Crystal record: Bi2FeAlO6 (I4/m)

The starting structure is that of LaAlO3 (I4/mcm), with La replaced by Bi and half of the Al replaced by Fe in one ordered arrangement.

How was it computed?
The geometry is from LDA (VASP, 520 eV cutoff) under symmetry constraints. Values from the machine-learned potential MACE-MPA-0 follow a separate relaxation.

Computing times, on virtual CPUs of a shared server
Method | k-points | One run
LDA (VASP) | 8×8×8 | 3 min on 4 CPUs
LAK (VASP) | 8×8×8 | 6.1 min on 8 CPUs
MACE-MPA-0 | n/a | under 1 s on 1 CPU
One run is the wall time to compute the 10-atom cell from scratch, at fixed geometry with those k-points, plus any analysis of its bands, orbitals and charges, which differs between methods.

A machine-learned potential finds that this structure, once disturbed, distorts and gains at least 54 meV per atom. The density of states is a broadened average over interpolated bands, and can be 20% or more from the value at the Fermi level itself. LDA often misses the gap of magnetic compounds like this one. Bulk Bi2FeAlO6 was computed with parallel spins. At its relaxed geometry under LDA, one antiparallel start ends about 60 meV per magnetic atom higher, and no other order was tried.

What does the calculation predict?
Property | Method and value
Formation energy (eV/atom) | LDA gives −1.963
Spin moment per atom (μB) | LDA gives 0.10
Volume per atom (Å³) | LDA gives 10.44, MACE-MPA-0 gives 11.73
Density of states at E_F (states/eV per atom) | LDA gives 0.48

It has no band gap in LDA, and the states at the Fermi level are mainly Fe d.

What is known of its stability?
At 0 K, MACE-MPA-0 finds it unstable, with imaginary vibration at the zone centre (down to 175i cm⁻¹).

Where are the atoms?
The crystal is tetragonal (I4/m). Its primitive cell in POSCAR format:
Bi2FeAlO6
1.0
-2.6194 2.6194 3.8024
2.6194 -2.6194 3.8024
2.6194 2.6194 -3.8024
O Al Fe Bi
6 1 1 2
Direct
0.7974 0.2992 0.0966
0.2026 0.7008 0.9034
0.2992 0.2026 0.5018
0.7008 0.7974 0.4982
0.7503 0.7503 0
0.2497 0.2497 0
0.5 0.5 0
0 0 0
0.75 0.25 0.5
0.25 0.75 0.5